Relaxed structures: Ta3Te2

In Ta3Te2, a fraction x of the Te atoms was replaced by S. Every composition used one cell of 10 atoms with 4 of these sites, and the atoms and the lattice relaxed.

Ta3Te2 (I4/mmm), relaxed in r2SCAN+D3(BJ) (VASP):
{"group": "I4/mmm", "cell": {"a": 3.475, "c": 18.41}, "sites": [["Ta", "2a", 0, 0, 0], ["Ta", "4e", 0, 0, 0.4196], ["Te", "4e", 0, 0, 0.1634]]}

Ta3Te2 (I4/mmm), relaxed in rev-vdW-DF2 (VASP):
{"group": "I4/mmm", "cell": {"a": 3.484, "c": 18.477}, "sites": [["Ta", "2a", 0, 0, 0], ["Ta", "4e", 0, 0, 0.4204], ["Te", "4e", 0, 0, 0.164]]}

Ta6Te3S (Amm2), relaxed in rev-vdW-DF2 (VASP):
{"group": "Amm2", "cell": {"a": 4.835, "b": 4.835, "c": 18.545}, "sites": [["S", "2a", 0, 0, 0.8612], ["Ta", "2a", 0, 0, 0.0002], ["Ta", "2a", 0, 0, 0.4144], ["Ta", "2a", 0, 0, 0.5788], ["Ta", "2b", 0.5, 0, 0.0787], ["Ta", "2b", 0.5, 0, 0.4969], ["Ta", "2b", 0.5, 0, 0.9145], ["Te", "2a", 0, 0, 0.1646], ["Te", "2b", 0.5, 0, 0.3257], ["Te", "2b", 0.5, 0, 0.665]]}

Ta3TeS (Cmcm), relaxed in rev-vdW-DF2 (VASP):
{"group": "Cmcm", "cell": {"a": 4.746, "b": 18.522, "c": 4.767}, "sites": [["S", "4c", 0, 0.3867, 0.75], ["Ta", "4c", 0, 0.1649, 0.25], ["Ta", "4c", 0, 0.2466, 0.75], ["Ta", "4c", 0, 0.3353, 0.25], ["Te", "4c", 0, 0.0733, 0.75]]}

Ta6TeS3 (Amm2), relaxed in rev-vdW-DF2 (VASP):
{"group": "Amm2", "cell": {"a": 4.71, "b": 4.71, "c": 17.13}, "sites": [["S", "2a", 0, 0, 0.1582], ["S", "2b", 0.5, 0, 0.3528], ["S", "2b", 0.5, 0, 0.659], ["Ta", "2a", 0, 0, 0.0016], ["Ta", "2a", 0, 0, 0.4097], ["Ta", "2a", 0, 0, 0.5991], ["Ta", "2b", 0.5, 0, 0.0977], ["Ta", "2b", 0.5, 0, 0.5044], ["Ta", "2b", 0.5, 0, 0.9099], ["Te", "2a", 0, 0, 0.8075]]}

Ta3S2 (I4/mmm), relaxed in r2SCAN+D3(BJ) (VASP):
{"group": "I4/mmm", "cell": {"a": 3.303, "c": 15.547}, "sites": [["S", "4e", 0, 0, 0.1714], ["Ta", "2a", 0, 0, 0], ["Ta", "4e", 0, 0, 0.3951]]}

Ta3S2 (I4/mmm), relaxed in rev-vdW-DF2 (VASP):
{"group": "I4/mmm", "cell": {"a": 3.315, "c": 15.471}, "sites": [["S", "4e", 0, 0, 0.1731], ["Ta", "2a", 0, 0, 0], ["Ta", "4e", 0, 0, 0.3946]]}
